TiCu2Al3 (P4/mmm)

This crystal was modelled from TiCo2Al3 (P4/mmm) by replacing Co by Cu.

We optimised the atoms and lattice with plane-wave r2SCAN in our DFT code, keeping the symmetry. For comparison we relaxed it with the hybrid HSE06 (our DFT code).

Computing times, on virtual CPUs of a shared AMD EPYC server
Method | k-points | One run
r2SCAN (our DFT code) | 14×14×4 | 50 s on 1 CPU
rSCAN (VASP) | 14×14×4 | not given
OFR2 (VASP) | 14×14×4 | not given
HISS (our DFT code) | 11×11×3 | 34 s on 4 CPUs
HSE06 (our DFT code) | 11×11×3 | 32 s on 4 CPUs
One run is the wall time to compute the 6-atom cell from scratch, at fixed geometry with those k-points, plus any analysis of its bands, orbitals and charges, which differs between methods.

The plasma energy is the unscreened one, from the bands' slopes on the Fermi surface, which was sampled on a fine grid of its own, and not on the k-mesh. It is not the plasmon's energy, which is shifted by transitions between bands. Among metals that have been measured, Drude fits to optical data mostly come within 10% of such values for simple and noble metals. They are up to about 40% lower for transition metals and their compounds, and lower still for strongly correlated ones. The mean over directions is a root mean square. The resistivity is only the part that phonons cause in a perfect, ordered crystal, by the Boltzmann equation with harmonic phonons and no thermal expansion. In tests, half of 74 compounds measured 1.1 to 2 times r2SCAN's value, or 1.2 to 2.1 times PBEsol's, in part from their defects. A quarter measured more, carbides often several times as much, and a few about a third less than was computed. The mean over directions is the inverse of the mean conductivity, and is near a polycrystal's value. HSE06 tends to make a metal's bands too wide and its moments too large, so a GGA is often nearer to measurement.

The crystal is tetragonal (P4/mmm). Its primitive cell in extended XYZ format, in Å:
6
Lattice="2.8675 0 0 0 2.8675 0 0 0 10.1752" pbc="T T T"
Al 1.434 1.434 5.088
Al 1.434 1.434 1.941
Al 1.434 1.434 8.234
Ti 0 0 0
Cu 0 0 3.535
Cu 0 0 6.64

At 0 K, r2SCAN finds no imaginary vibration in a supercell of 300 atoms.

Method | Formation energy (eV/atom) | Volume per atom (Å³) | Resistivity from phonons at 300 K (mean over directions), in μΩ cm | Drude plasma energy (mean over directions), in eV
r2SCAN | −0.310 | 13.94 | 16.7 | 4.89
HSE06 | −0.310 | 14.15 | n/a | n/a

It has no band gap in r2SCAN. It has none in HISS or HSE06 either. The force field EAM has no result, as it relaxes the crystal to another structure.